Crystal record: RuNiSi2 (P21)

The starting structure is that of CoSi (P2_13), with Co replaced by equal parts of Ru and Ni in one ordered arrangement.

Method
PBEsol: plane-wave DFT (Quantum ESPRESSO), gave the structure
SevenNet-l3i5: machine-learned potential, relaxed for itself

Computing times, on virtual CPUs of a shared server
Method | k-points | One run
PBEsol (Quantum ESPRESSO) | 9×9×9 | 4.3 min on 8 CPUs
SevenNet-l3i5 | n/a | under 1 s on 1 CPU
One run is the wall time to compute the 8-atom cell from scratch, at fixed geometry with those k-points, plus any analysis of its bands, orbitals and charges, which differs between methods.

The properties listed below are for a state with no moment on Ni.

Structure
The crystal is monoclinic (P21). Its primitive cell in extended XYZ format, in Å:
8
Lattice="4.5575 0 0.0005 0 4.6 0 0.0005 0 4.5581" pbc="T T T"
Si 0.424 3.876 2.975
Si 1.826 3.019 0.77
Si 4.134 1.576 1.584
Si 2.731 0.719 3.788
Ni 1.822 0.674 1.62
Ni 2.735 2.974 2.939
Ru 0.552 1.63 3.865
Ru 4.006 3.93 0.694

Properties
Formation energy (eV/atom): PBEsol gives −0.676, SevenNet-l3i5 gives −0.591
Volume per atom (Å³): PBEsol gives 11.94, SevenNet-l3i5 gives 12.36
Bulk modulus (GPa): SevenNet-l3i5 gives 214

It has no band gap in PBEsol.

Stability
At 0 K, SevenNet-l3i5 finds no imaginary vibration in a supercell of 64 atoms.